Crystal record: KLi2SbSe2S2 (Fmm2)

This crystal was modelled from KLi2SbSe4 (I-42m) by replacing 50% of the Se by S in an ordered pattern.

Method
We optimised the atoms and lattice with plane-wave r2SCAN in our DFT code, keeping the symmetry. We then ran the hybrid HSE06 (VASP) on the result. For comparison we relaxed it with PBEsol (our DFT code).

Computing times, on virtual CPUs of a shared AMD EPYC server
Method | k-points | One run
r2SCAN (our DFT code) | 5×5×5 | 64 s on 1 CPU
PBEsol (our DFT code) | 5×5×5 | 30 s on 1 CPU
r2SCAN+D3(BJ) (our DFT code) | 5×5×5 | 31 s on 1 CPU
mBEEF (VASP) | 5×5×5 | not given
DD-PBE0 (our DFT code) | 3×3×3 | 53 s on 1 CPU
HSE06 (VASP) | 3×3×3 | not given
One run is the wall time to compute the 8-atom cell from scratch, at fixed geometry with those k-points, plus any analysis of its bands, orbitals and charges, which differs between methods. One run of DD-PBE0 (our DFT code) leaves out the run for its permittivity.

Spin-orbit coupling is left out of the properties listed below, though the crystal holds Sb. The formation energy's elemental references include the S8 molecule.

Structure
The crystal is orthorhombic (Fmm2). Its primitive cell in POSCAR format:
KLi2SbSe2S2
1.0
-3.4102 3.4102 4.339
3.4102 -3.4102 4.339
3.4806 3.4806 -4.339
Li K Se S Sb
2 1 2 2 1
Direct
0.7346 0.2346 0.5
0.2346 0.7346 0.5
0.0079 0.0079 0
0.55 0.55 0.4131
0.1369 0.1369 0.5869
0.4663 0.8627 0
0.8627 0.4663 0
0.5072 0.5072 0

Properties
Property | Method and value
Band gap (eV) | r2SCAN gives 2.09, HSE06 gives 2.75, PBEsol gives 1.55
Formation energy (eV/atom) | r2SCAN gives −0.998, PBEsol gives −0.830
Volume per atom (Å³) | r2SCAN gives 25.75, PBEsol gives 24.87
Mean static permittivity | r2SCAN gives 7.8, PBEsol gives 8.6
Bulk modulus (GPa) | PBEsol gives 24
Harmonic-mean electron mass (m_e) | r2SCAN gives 0.642, PBEsol gives 0.565

In r2SCAN the gap is nearly direct; the valence edge is mainly Se p and S p; the conduction edge is mainly Se p, S p and Sb s.

Stability
At 0 K, r2SCAN finds no imaginary vibration at the zone centre. Its r2SCAN energy of mixing from KLi2SbSe4 and KLi2SbS4 in the I-42m structure is +5 meV/atom.